Crystal record: Cs2CaCdSb2 (P-4m2)

Cs2CaCdSb2 was modelled from Cs2CaCdP2 (P-4m2) by replacing P by Sb.

We optimised the atoms and lattice with plane-wave r2SCAN in VASP, keeping the symmetry. We then ran the hybrid HSE06 (VASP) on the result.

Computing times, on virtual CPUs of a shared Intel Xeon server
Method | k-points | One run
r2SCAN (VASP) | 6×6×3 | 2.5 min on 1 CPU
mBJ (VASP) | 6×6×3 | 4.9 min on 1 CPU
r2SCAN50 (VASP) | 3×3×2 | 5.1 min on 1 CPU
HSE06 (VASP) | 3×3×2 | 4.2 min on 1 CPU
One run is the wall time to compute the 6-atom cell from scratch, at fixed geometry with those k-points, plus any analysis of its bands, orbitals and charges, which differs between methods.

Spin-orbit coupling is left out of the properties listed below, though the crystal holds Sb. For the thermal conductivity, force constants were fitted to randomly displaced supercells, with k-meshes of their own, for the phonons' Boltzmann equation with three-phonon, four-phonon and isotope scattering. The crystal is perfect, ordered and at its 0 K volume, and conduction and scattering by electrons are left out. With r2SCAN or PBEsol, half of about 90 measured crystals came within a fifth and nine in ten within a factor of 2, not counting the softest and most anharmonic, for which no value is given. Heat that tunnels between modes is added, by Wigner's formula. Where no program gave Born charges under r2SCAN, PBEsol's were used, which in eleven tests changed a value by up to 4%. A random alloy can conduct several times less than an ordered one, and tens of times less if its masses differ widely. A learned potential lacks long-range dipole forces, and is typically 10 to 25% from DFT.

The crystal is tetragonal (P-4m2). Its primitive cell in extended XYZ format, in Å:
6
Lattice="5.1372 0 0 0 5.1372 0 0 0 9.0392" pbc="T T T"
Sb 0 2.569 7.328
Sb 2.569 0 1.711
Ca 0 0 0
Cd 2.569 2.569 0
Cs 0 2.569 3.22
Cs 2.569 0 5.82

Band gap (eV): r2SCAN gives 1.02, HSE06 gives 1.24
Formation energy (eV/atom): r2SCAN gives −0.806
Volume per atom (Å³): r2SCAN gives 39.76
Mean lattice thermal conductivity at 300 K (W/(m K)): r2SCAN gives 1.05

In r2SCAN the gap is indirect; the valence edge is mainly Sb p; the conduction edge is mainly Cd s and Sb s. r2SCAN50 typically makes a semiconductor's gap 2.2 eV too wide. The hybrid r2SCAN50 in the program VASP disagrees on the band gap, giving 3.20 eV. N12 in the program VASP disagrees on the formation energy, giving −0.509 eV/atom.

At 0 K, r2SCAN finds no imaginary vibration at the zone centre.